Relaxed structures: InGa3P4

In InGa3P4, a fraction x of the Ga atoms was replaced by Al. Every composition used one cell of 8 atoms with 3 of these sites, and the atoms and the lattice relaxed.

InGa3P4 (Pmm2), relaxed in LDA (GPAW):
{"group": "Pmm2", "cell": {"a": 3.904, "b": 7.827, "c": 5.529}, "sites": [["Ga", "1b", 0, 0.5, 0.0013], ["Ga", "2h", 0.5, 0.2576, 0.5002], ["In", "1a", 0, 0, 0.0001], ["P", "1c", 0.5, 0, 0.7223], ["P", "1d", 0.5, 0.5, 0.7578], ["P", "2g", 0, 0.2617, 0.259]]}

InGa3P4 (Pmm2), relaxed in r2SCAN+D4 (our DFT code):
{"group": "Pmm2", "cell": {"a": 3.911, "b": 7.848, "c": 5.549}, "sites": [["Ga", "1b", 0, 0.5, 0.0017], ["Ga", "2h", 0.5, 0.2585, 0.5003], ["In", "1a", 0, 0, 0.0004], ["P", "1c", 0.5, 0, 0.718], ["P", "1d", 0.5, 0.5, 0.7587], ["P", "2g", 0, 0.2637, 0.2603]]}

InGa3P4 (Pmm2), relaxed in B1WC (VASP):
{"group": "Pmm2", "cell": {"a": 3.897, "b": 7.814, "c": 5.533}, "sites": [["Ga", "1b", 0, 0.5, 0.0013], ["Ga", "2h", 0.5, 0.2584, 0.5002], ["In", "1a", 0, 0, 0.0005], ["P", "1c", 0.5, 0, 0.719], ["P", "1d", 0.5, 0.5, 0.7585], ["P", "2g", 0, 0.2634, 0.2601]]}

InGa3P4 (Pmm2), relaxed in HSE06 (VASP):
{"group": "Pmm2", "cell": {"a": 3.929, "b": 7.877, "c": 5.576}, "sites": [["Ga", "1b", 0, 0.5, 0.0017], ["Ga", "2h", 0.5, 0.2581, 0.5002], ["In", "1a", 0, 0, 0.0001], ["P", "1c", 0.5, 0, 0.7198], ["P", "1d", 0.5, 0.5, 0.7583], ["P", "2g", 0, 0.2631, 0.2599]]}

InGa3P4 (Pmm2), relaxed in PBEsol+D3(BJ) (SIESTA):
{"group": "Pmm2", "cell": {"a": 3.904, "b": 7.834, "c": 5.534}, "sites": [["Ga", "1b", 0, 0.5, 0.001], ["Ga", "2h", 0.5, 0.2587, 0.5004], ["In", "1a", 0, 0, 0.0007], ["P", "1c", 0.5, 0, 0.7186], ["P", "1d", 0.5, 0.5, 0.7587], ["P", "2g", 0, 0.2635, 0.2601]]}

InAlGa2P4 (Pmm2), relaxed in r2SCAN (our DFT code):
{"group": "Pmm2", "cell": {"a": 3.932, "b": 7.875, "c": 5.582}, "sites": [["Al", "1b", 0, 0.5, 0.0011], ["Ga", "2h", 0.5, 0.2577, 0.5001], ["In", "1a", 0, 0, 0.0004], ["P", "1c", 0.5, 0, 0.7193], ["P", "1d", 0.5, 0.5, 0.7583], ["P", "2g", 0, 0.2636, 0.2604]]}

InAlGa2P4 (Pmm2), relaxed in PBEsol (our DFT code):
{"group": "Pmm2", "cell": {"a": 3.922, "b": 7.852, "c": 5.565}, "sites": [["Al", "1b", 0, 0.5, 0.0007], ["Ga", "2h", 0.5, 0.2575, 0.5001], ["In", "1a", 0, 0, 0.0004], ["P", "1c", 0.5, 0, 0.7199], ["P", "1d", 0.5, 0.5, 0.7576], ["P", "2g", 0, 0.2632, 0.2606]]}

InAlGa2P4 (Pmm2), relaxed in LDA (GPAW):
{"group": "Pmm2", "cell": {"a": 3.906, "b": 7.816, "c": 5.534}, "sites": [["Al", "1b", 0, 0.5, 0.0004], ["Ga", "2h", 0.5, 0.2573, 0.5001], ["In", "1a", 0, 0, 0.0005], ["P", "1c", 0.5, 0, 0.723], ["P", "1d", 0.5, 0.5, 0.759], ["P", "2g", 0, 0.2626, 0.2585]]}

InAlGa2P4 (Pmm2), relaxed in r2SCAN+D4 (our DFT code):
{"group": "Pmm2", "cell": {"a": 3.918, "b": 7.847, "c": 5.563}, "sites": [["Al", "1b", 0, 0.5, 0.0009], ["Ga", "2h", 0.5, 0.2577, 0.5001], ["In", "1a", 0, 0, 0.0006], ["P", "1c", 0.5, 0, 0.7192], ["P", "1d", 0.5, 0.5, 0.7582], ["P", "2g", 0, 0.2637, 0.2605]]}

InAlGa2P4 (Pmm2), relaxed in TM (VASP):
{"group": "Pmm2", "cell": {"a": 3.909, "b": 7.826, "c": 5.578}, "sites": [["Al", "1b", 0, 0.5, 0.0006], ["Ga", "2h", 0.5, 0.258, 0.5002], ["In", "1a", 0, 0, 0.0005], ["P", "1c", 0.5, 0, 0.7182], ["P", "1d", 0.5, 0.5, 0.7592], ["P", "2g", 0, 0.2642, 0.2605]]}

InAlGa2P4 (Pmm2), relaxed in B1WC (VASP):
{"group": "Pmm2", "cell": {"a": 3.905, "b": 7.813, "c": 5.549}, "sites": [["Al", "1b", 0, 0.5, 0.0006], ["Ga", "2h", 0.5, 0.2575, 0.5], ["In", "1a", 0, 0, 0.0005], ["P", "1c", 0.5, 0, 0.7203], ["P", "1d", 0.5, 0.5, 0.7574], ["P", "2g", 0, 0.2632, 0.2606]]}

InAlGa2P4 (Pmm2), relaxed in HSE06 (VASP):
{"group": "Pmm2", "cell": {"a": 3.932, "b": 7.871, "c": 5.583}, "sites": [["Al", "1b", 0, 0.5, 0.0011], ["Ga", "2h", 0.5, 0.2577, 0.5], ["In", "1a", 0, 0, 0.0002], ["P", "1c", 0.5, 0, 0.7204], ["P", "1d", 0.5, 0.5, 0.7587], ["P", "2g", 0, 0.2635, 0.2598]]}

InAlGa2P4 (Pmm2), relaxed in PBEsol+D3(BJ) (SIESTA):
{"group": "Pmm2", "cell": {"a": 3.91, "b": 7.83, "c": 5.547}, "sites": [["Al", "1b", 0, 0.5, 0], ["Ga", "2h", 0.5, 0.2579, 0.5001], ["In", "1a", 0, 0, 0.0011], ["P", "1c", 0.5, 0, 0.7199], ["P", "1d", 0.5, 0.5, 0.7584], ["P", "2g", 0, 0.2637, 0.2602]]}

InAl2GaP4 (Pmm2), relaxed in B1WC (VASP):
{"group": "Pmm2", "cell": {"a": 3.912, "b": 7.847, "c": 5.53}, "sites": [["Al", "2h", 0.5, 0.2581, 0.5004], ["Ga", "1b", 0, 0.5, 0.001], ["In", "1a", 0, 0, 0.0009], ["P", "1c", 0.5, 0, 0.7187], ["P", "1d", 0.5, 0.5, 0.7585], ["P", "2g", 0, 0.2636, 0.2602]]}

InAl2GaP4 (Pmm2), relaxed in HSE06 (VASP):
{"group": "Pmm2", "cell": {"a": 3.935, "b": 7.89, "c": 5.564}, "sites": [["Al", "2h", 0.5, 0.2579, 0.5003], ["Ga", "1b", 0, 0.5, 0.0013], ["In", "1a", 0, 0, 0.0005], ["P", "1c", 0.5, 0, 0.7183], ["P", "1d", 0.5, 0.5, 0.7573], ["P", "2g", 0, 0.2633, 0.261]]}

InAl2GaP4 (Pmm2), relaxed in PBEsol+D3(BJ) (SIESTA):
{"group": "Pmm2", "cell": {"a": 3.917, "b": 7.86, "c": 5.526}, "sites": [["Al", "2h", 0.5, 0.2584, 0.5004], ["Ga", "1b", 0, 0.5, 0.0006], ["In", "1a", 0, 0, 0.0012], ["P", "1c", 0.5, 0, 0.7175], ["P", "1d", 0.5, 0.5, 0.7579], ["P", "2g", 0, 0.2637, 0.261]]}

InAl3P4 (Pmm2), relaxed in TM (VASP):
{"group": "Pmm2", "cell": {"a": 3.922, "b": 7.86, "c": 5.548}, "sites": [["Al", "1b", 0, 0.5, 0.0005], ["Al", "2h", 0.5, 0.2582, 0.5003], ["In", "1a", 0, 0, 0.0011], ["P", "1c", 0.5, 0, 0.7165], ["P", "1d", 0.5, 0.5, 0.7584], ["P", "2g", 0, 0.2645, 0.2615]]}

InAl3P4 (Pmm2), relaxed in B1WC (VASP):
{"group": "Pmm2", "cell": {"a": 3.918, "b": 7.842, "c": 5.547}, "sites": [["Al", "1b", 0, 0.5, 0.0007], ["Al", "2h", 0.5, 0.2576, 0.5001], ["In", "1a", 0, 0, 0.0004], ["P", "1c", 0.5, 0, 0.7196], ["P", "1d", 0.5, 0.5, 0.7578], ["P", "2g", 0, 0.2633, 0.2606]]}

InAl3P4 (Pmm2), relaxed in PBEsol+D3(BJ) (SIESTA):
{"group": "Pmm2", "cell": {"a": 3.921, "b": 7.852, "c": 5.542}, "sites": [["Al", "1b", 0, 0.5, 0.0002], ["Al", "2h", 0.5, 0.258, 0.5002], ["In", "1a", 0, 0, 0.001], ["P", "1c", 0.5, 0, 0.7184], ["P", "1d", 0.5, 0.5, 0.758], ["P", "2g", 0, 0.2638, 0.261]]}
